Relaxed structures: Ag4Br3I

One point defect at a time was put into Ag4Br3I: Br vacancy (site 2 of 2); Ag vacancy; Li interstitial. The perfect cell has 32 atoms. Its lattice was held, and the atoms relaxed.

A neutral Br vacancy (site 2 of 2) in Ag4Br3I (I-42m), 32-atom cell, spin-polarized, relaxed in r2SCAN (VASP):
{"group": "I-4", "cell": {"a": 8.947, "c": 25.266}, "sites": [["Ag", "8g", 0.0013, 0.7368, 0.1781], ["Ag", "8g", 0.0078, 0.7605, 0.6903], ["Ag", "8g", 0.008, 0.261, 0.9414], ["Ag", "8g", 0.0091, 0.1645, 0.4605], ["Br", "2a", 0, 0, 0], ["Br", "2c", 0, 0.5, 0.25], ["Br", "2d", 0, 0.5, 0.75], ["Br", "4e", 0, 0, 0.2397], ["Br", "4f", 0, 0.5, 0.0067], ["Br", "8g", 0.2348, 0.2418, 0.382], ["I", "8g", 0.2307, 0.7667, 0.3842]]}

A neutral Br vacancy (site 2 of 2) in Ag4Br3I (I-42m), 32-atom cell, spin-polarized, relaxed in PBEsol (VASP) (doubtful):
{"group": "I-4", "cell": {"a": 8.792, "c": 24.832}, "sites": [["Ag", "8g", 0.0043, 0.162, 0.4604], ["Ag", "8g", 0.0044, 0.7397, 0.1794], ["Ag", "8g", 0.0051, 0.7579, 0.6891], ["Ag", "8g", 0.0061, 0.2608, 0.941], ["Br", "2a", 0, 0, 0], ["Br", "2c", 0, 0.5, 0.25], ["Br", "2d", 0, 0.5, 0.75], ["Br", "4e", 0, 0, 0.2418], ["Br", "4f", 0, 0.5, 0.0062], ["Br", "8g", 0.2368, 0.2411, 0.3813], ["I", "8g", 0.2317, 0.7613, 0.3831]]}

A neutral Ag vacancy in Ag4Br3I (I-42m), 32-atom cell, relaxed in r2SCAN (VASP):
31
Lattice="-6.3266 6.3266 0 -6.3266 -6.3266 0 6.3266 0 12.633" pbc="T T T"
I -6.304 -0.023 0.022
Br -9.48 3.154 0.022
Ag -4.776 -4.81 1.499
Ag -1.517 -1.551 1.499
Ag -8.005 -1.665 1.57
Ag -4.662 1.679 1.57
Br -6.31 -3.169 3.135
Br -9.51 0.014 3.146
Br -3.158 -0.016 3.135
Br -6.341 3.184 3.146
Ag -4.79 -1.536 4.694
Ag -1.515 1.515 4.667
Ag -7.883 1.557 4.708
Ag -4.782 4.782 4.717
I -3.175 -3.151 6.347
Br -6.331 0.005 6.319
Br 0.004 -0.004 6.343
I -3.14 3.14 6.312
Ag -1.471 -1.605 8.023
Ag 1.605 1.471 8.023
Ag -4.814 1.584 7.997
Ag -1.584 4.814 7.997
Br -0.005 -3.209 9.542
Br -3.167 -0.021 9.48
Br 3.209 0.005 9.542
Br 0.021 3.167 9.48
Ag 1.639 -1.639 10.931
Ag -1.609 1.609 11.016
Ag -4.751 -1.575 11.175
I -0.167 -6.16 12.449
Br -3.16 -3.166 12.603

A neutral Ag vacancy in Ag4Br3I (I-42m), 32-atom cell, relaxed in PBEsol (VASP):
31
Lattice="-6.2165 6.2165 0 -6.2165 -6.2165 0 6.2165 0 12.4159" pbc="T T T"
I -6.193 -0.023 0.019
Br -9.315 3.099 0.016
Ag -4.694 -4.72 1.476
Ag -1.497 -1.523 1.476
Ag -7.86 -1.623 1.551
Ag -4.593 1.643 1.551
Br -6.202 -3.113 3.082
Br -9.346 0.018 3.094
Br -3.104 -0.015 3.082
Br -6.235 3.13 3.094
Ag -4.704 -1.513 4.619
Ag -7.749 1.532 4.63
Ag -1.49 1.49 4.591
Ag -4.697 4.697 4.633
I -3.12 -3.097 6.242
Br -6.222 0.005 6.213
Br 0.005 -0.005 6.232
I -3.086 3.086 6.198
Ag -4.716 1.554 7.848
Ag -1.554 4.716 7.848
Ag -1.449 -1.578 7.877
Ag 1.578 1.449 7.877
Br -3.109 -0.023 9.32
Br 0.023 3.109 9.32
Br 0.002 -3.155 9.371
Br 3.155 -0.002 9.371
Ag 1.605 -1.605 10.754
Ag -1.577 1.577 10.831
Ag -4.669 -1.547 10.978
I -0.166 -6.05 12.233
Br -3.109 -3.108 12.402
